Relaxed structures: Ga4TeSeS2

One point defect at a time was put into Ga4TeSeS2: S vacancy (site 1 of 2); Ga vacancy (site 2 of 4); Se vacancy. The perfect cell has 32 atoms. Its lattice was held, and the atoms relaxed.

A neutral S vacancy (site 1 of 2) in Ga4TeSeS2 (P3m1), 32-atom cell, relaxed in PBE+D3(BJ) (GPAW):
{"group": "P3m1", "cell": {"a": 7.558, "c": 15.734}, "sites": [["Ga", "1a", 0, 0, 0.432], ["Ga", "1a", 0, 0, 0.5872], ["Ga", "1c", "2/3", "1/3", 0.0807], ["Ga", "1c", "2/3", "1/3", 0.9247], ["Ga", "3d", 0.1573, 0.3145, 0.0801], ["Ga", "3d", 0.1648, 0.3296, 0.922], ["Ga", "3d", 0.5005, 0.0011, 0.4299], ["Ga", "3d", 0.5006, 0.0011, 0.5855], ["S", "1b", "1/3", "2/3", 0.6498], ["S", "3d", 0.0022, 0.5011, 0.1422], ["S", "3d", 0.3342, 0.1671, 0.6513], ["Se", "1a", 0, 0, 0.8439], ["Se", "3d", 0.5005, 0.001, 0.8488], ["Te", "1b", "1/3", "2/3", 0.3408], ["Te", "3d", 0.331, 0.1655, 0.3398]]}

A neutral Ga vacancy (site 2 of 4) in Ga4TeSeS2 (P3m1), 32-atom cell, spin-polarized, relaxed in PBE+D3(BJ) (GPAW):
{"group": "P3m1", "cell": {"a": 7.558, "c": 15.734}, "sites": [["Ga", "1a", 0, 0, 0.8957], ["Ga", "1b", "1/3", "2/3", 0.4258], ["Ga", "1b", "1/3", "2/3", 0.5819], ["Ga", "3d", 0.0121, 0.5061, 0.9375], ["Ga", "3d", 0.3354, 0.1677, 0.5823], ["Ga", "3d", 0.339, 0.1695, 0.4259], ["Ga", "3d", 0.5081, 0.0161, 0.095], ["S", "1b", "1/3", "2/3", 0.1464], ["S", "1c", "2/3", "1/3", 0.6492], ["S", "3d", 0.1665, 0.333, 0.6466], ["S", "3d", 0.3168, 0.1584, 0.1389], ["Se", "1b", "1/3", "2/3", 0.8524], ["Se", "3d", 0.3497, 0.1748, 0.8539], ["Te", "1c", "2/3", "1/3", 0.3289], ["Te", "3d", 0.1659, 0.3318, 0.3342]]}

A neutral Se vacancy in Ga4TeSeS2 (P3m1), 32-atom cell, relaxed in PBE+D3(BJ) (GPAW):
{"group": "P3m1", "cell": {"a": 7.558, "c": 15.734}, "sites": [["Ga", "1a", 0, 0, 0.0734], ["Ga", "1a", 0, 0, 0.9174], ["Ga", "1b", "1/3", "2/3", 0.4325], ["Ga", "1b", "1/3", "2/3", 0.5881], ["Ga", "3d", 0.0052, 0.5026, 0.076], ["Ga", "3d", 0.0291, 0.5145, 0.9177], ["Ga", "3d", 0.3316, 0.1658, 0.434], ["Ga", "3d", 0.332, 0.166, 0.5895], ["S", "1b", "1/3", "2/3", 0.1455], ["S", "1c", "2/3", "1/3", 0.6528], ["S", "3d", 0.1676, 0.3353, 0.6545], ["S", "3d", 0.333, 0.1665, 0.1389], ["Se", "3d", 0.3364, 0.1682, 0.8466], ["Te", "1c", "2/3", "1/3", 0.3446], ["Te", "3d", 0.1663, 0.3325, 0.3426]]}
